Relaxed structures: VF5

Hydrostatic pressure was applied to VF5. The atoms and the lattice relaxed at each pressure.

VF5 (Cc), relaxed in r2SCAN+D3(BJ) (our DFT code) (doubtful: two programs disagree under rVV10):
{"group": "Cc", "cell": {"a": 7.429, "b": 6.027, "c": 7.742, "beta": 106.24}, "sites": [["F", "4a", 0.0883, 0.013, 0.5241], ["F", "4a", 0.1887, 0.3229, 0.9226], ["F", "4a", 0.3121, 0.2606, 0.3101], ["F", "4a", 0.4099, 0.3056, 0.6774], ["F", "4a", 0.4987, 0.0287, 0.0633], ["V", "4a", 0.4967, 0.2462, 0.4972]]}

VF5 (Cc), relaxed in rVV10 (our DFT code) (doubtful: two programs disagree under rVV10):
{"group": "Cc", "cell": {"a": 7.504, "b": 6.041, "c": 7.771, "beta": 106.14}, "sites": [["F", "4a", 0.0883, 0.016, 0.5244], ["F", "4a", 0.1891, 0.3238, 0.9206], ["F", "4a", 0.3119, 0.2608, 0.3094], ["F", "4a", 0.4097, 0.3048, 0.6799], ["F", "4a", 0.4981, 0.0334, 0.0627], ["V", "4a", 0.4974, 0.2456, 0.4978]]}

VF5 (Cc), relaxed in LDA (SIESTA):
{"group": "Cc", "cell": {"a": 7.1, "b": 5.788, "c": 7.36, "beta": 107.82}, "sites": [["F", "4a", 0.0942, 0.027, 0.532], ["F", "4a", 0.195, 0.3195, 0.9164], ["F", "4a", 0.3011, 0.2687, 0.2989], ["F", "4a", 0.4057, 0.3063, 0.6859], ["F", "4a", 0.4993, 0.0389, 0.062], ["V", "4a", 0.4991, 0.2493, 0.4996]]}

VF5 (Cc), at 0.5 GPa, relaxed in r2SCAN+D3(BJ) (our DFT code) (doubtful: two programs disagree under rVV10):
{"group": "Cc", "cell": {"a": 7.343, "b": 5.958, "c": 7.65, "beta": 106.55}, "sites": [["F", "4a", 0.0004, 0.4696, 0.564], ["F", "4a", 0.0897, 0.0174, 0.5265], ["F", "4a", 0.1901, 0.3206, 0.9206], ["F", "4a", 0.3093, 0.262, 0.3074], ["F", "4a", 0.408, 0.3066, 0.6789], ["V", "4a", 0.4969, 0.2478, 0.4974]]}

VF5 (Cc), at 0.5 GPa, relaxed in rVV10 (our DFT code) (doubtful: two programs disagree under rVV10):
{"group": "Cc", "cell": {"a": 7.425, "b": 5.977, "c": 7.676, "beta": 106.43}, "sites": [["F", "4a", 0.0897, 0.0196, 0.527], ["F", "4a", 0.1904, 0.3221, 0.9185], ["F", "4a", 0.3093, 0.2624, 0.3068], ["F", "4a", 0.4082, 0.3046, 0.6818], ["F", "4a", 0.4992, 0.0357, 0.0626], ["V", "4a", 0.4976, 0.2465, 0.4981]]}

VF5 (Cc), at 0.5 GPa, relaxed in HSE06+D3(BJ) (our DFT code):
{"group": "Cc", "cell": {"a": 7.563, "b": 6.031, "c": 7.764, "beta": 104.43}, "sites": [["F", "4a", 0.083, 0.0095, 0.524], ["F", "4a", 0.1849, 0.32, 0.9209], ["F", "4a", 0.3191, 0.2594, 0.3162], ["F", "4a", 0.4125, 0.298, 0.6784], ["F", "4a", 0.4991, 0.0295, 0.0591], ["V", "4a", 0.4958, 0.2443, 0.4962]]}

VF5 (Cc), at 1 GPa, relaxed in r2SCAN+D3(BJ) (our DFT code) (doubtful: two programs disagree under rVV10):
{"group": "Cc", "cell": {"a": 7.284, "b": 5.907, "c": 7.57, "beta": 106.77}, "sites": [["F", "4a", 0.0007, 0.4674, 0.5635], ["F", "4a", 0.0908, 0.0201, 0.5284], ["F", "4a", 0.1911, 0.3197, 0.9191], ["F", "4a", 0.3073, 0.2634, 0.3053], ["F", "4a", 0.4074, 0.3062, 0.6808], ["V", "4a", 0.4972, 0.2484, 0.4977]]}

VF5 (Cc), at 1 GPa, relaxed in rVV10 (our DFT code) (doubtful: two programs disagree under rVV10):
{"group": "Cc", "cell": {"a": 7.366, "b": 5.931, "c": 7.601, "beta": 106.66}, "sites": [["F", "4a", 0.0909, 0.022, 0.5287], ["F", "4a", 0.1914, 0.3214, 0.9172], ["F", "4a", 0.3073, 0.2638, 0.3048], ["F", "4a", 0.4076, 0.3043, 0.6836], ["F", "4a", 0.4993, 0.0377, 0.0622], ["V", "4a", 0.4979, 0.247, 0.4984]]}

VF5 (Cc), at 1 GPa, relaxed in HSE06+D3(BJ) (our DFT code):
{"group": "Cc", "cell": {"a": 7.471, "b": 5.961, "c": 7.668, "beta": 104.89}, "sites": [["F", "4a", 0.0012, 0.4689, 0.5597], ["F", "4a", 0.0848, 0.0136, 0.5271], ["F", "4a", 0.1861, 0.3174, 0.9186], ["F", "4a", 0.3158, 0.2612, 0.3132], ["F", "4a", 0.4107, 0.2986, 0.6798], ["V", "4a", 0.4959, 0.2459, 0.4963]]}

VF5 (Cc), at 1.5 GPa, relaxed in r2SCAN+D3(BJ) (our DFT code) (doubtful: two programs disagree under rVV10):
{"group": "Cc", "cell": {"a": 7.235, "b": 5.867, "c": 7.506, "beta": 106.96}, "sites": [["F", "4a", 0.0007, 0.4656, 0.5631], ["F", "4a", 0.0917, 0.0223, 0.5298], ["F", "4a", 0.192, 0.3192, 0.918], ["F", "4a", 0.3056, 0.2645, 0.3035], ["F", "4a", 0.407, 0.3061, 0.6824], ["V", "4a", 0.4974, 0.2488, 0.4979]]}

VF5 (Cc), at 1.5 GPa, relaxed in rVV10 (our DFT code) (doubtful: two programs disagree under rVV10):
{"group": "Cc", "cell": {"a": 7.316, "b": 5.894, "c": 7.541, "beta": 106.87}, "sites": [["F", "4a", 0.092, 0.024, 0.53], ["F", "4a", 0.1922, 0.3212, 0.9162], ["F", "4a", 0.3057, 0.2649, 0.3031], ["F", "4a", 0.4072, 0.3045, 0.685], ["F", "4a", 0.4992, 0.0393, 0.0619], ["V", "4a", 0.4981, 0.2475, 0.4986]]}

VF5 (Cc), at 1.5 GPa, relaxed in HSE06+D3(BJ) (our DFT code):
{"group": "Cc", "cell": {"a": 7.399, "b": 5.908, "c": 7.596, "beta": 105.15}, "sites": [["F", "4a", 0.0014, 0.4667, 0.5603], ["F", "4a", 0.0861, 0.0159, 0.5281], ["F", "4a", 0.1875, 0.3178, 0.9179], ["F", "4a", 0.3136, 0.2615, 0.311], ["F", "4a", 0.4098, 0.2992, 0.6812], ["V", "4a", 0.496, 0.246, 0.4964]]}

VF5 (Cc), at 2 GPa, relaxed in r2SCAN+D3(BJ) (our DFT code) (doubtful: two programs disagree under rVV10):
{"group": "Cc", "cell": {"a": 7.192, "b": 5.834, "c": 7.452, "beta": 107.14}, "sites": [["F", "4a", 0.0005, 0.4642, 0.5627], ["F", "4a", 0.0927, 0.024, 0.5309], ["F", "4a", 0.1928, 0.3189, 0.9172], ["F", "4a", 0.3041, 0.2654, 0.302], ["F", "4a", 0.4067, 0.3061, 0.6838], ["V", "4a", 0.4976, 0.2491, 0.4982]]}

VF5 (Cc), at 2 GPa, relaxed in rVV10 (our DFT code) (doubtful: two programs disagree under rVV10):
{"group": "Cc", "cell": {"a": 7.275, "b": 5.862, "c": 7.49, "beta": 107.07}, "sites": [["F", "4a", 0.093, 0.0256, 0.5312], ["F", "4a", 0.1928, 0.3209, 0.9153], ["F", "4a", 0.3042, 0.2659, 0.3016], ["F", "4a", 0.4069, 0.3045, 0.6862], ["F", "4a", 0.4991, 0.0406, 0.0615], ["V", "4a", 0.4984, 0.2478, 0.4989]]}

VF5 (Cc), at 2 GPa, relaxed in HSE06+D3(BJ) (our DFT code):
{"group": "Cc", "cell": {"a": 7.341, "b": 5.867, "c": 7.534, "beta": 105.39}, "sites": [["F", "4a", 0.0017, 0.4653, 0.5604], ["F", "4a", 0.0873, 0.0181, 0.5293], ["F", "4a", 0.1886, 0.3174, 0.917], ["F", "4a", 0.3116, 0.2624, 0.3091], ["F", "4a", 0.4092, 0.2996, 0.6825], ["V", "4a", 0.4961, 0.2466, 0.4965]]}

VF5 (Cc), at 2 GPa, relaxed in LDA (SIESTA):
{"group": "Cc", "cell": {"a": 6.981, "b": 5.695, "c": 7.21, "beta": 108.7}, "sites": [["F", "4a", 0.0979, 0.0318, 0.5353], ["F", "4a", 0.1967, 0.3204, 0.9139], ["F", "4a", 0.2966, 0.2721, 0.2941], ["F", "4a", 0.4051, 0.3073, 0.6895], ["F", "4a", 0.4975, 0.0433, 0.0608], ["V", "4a", 0.0007, 0.2499, 0.0012]]}
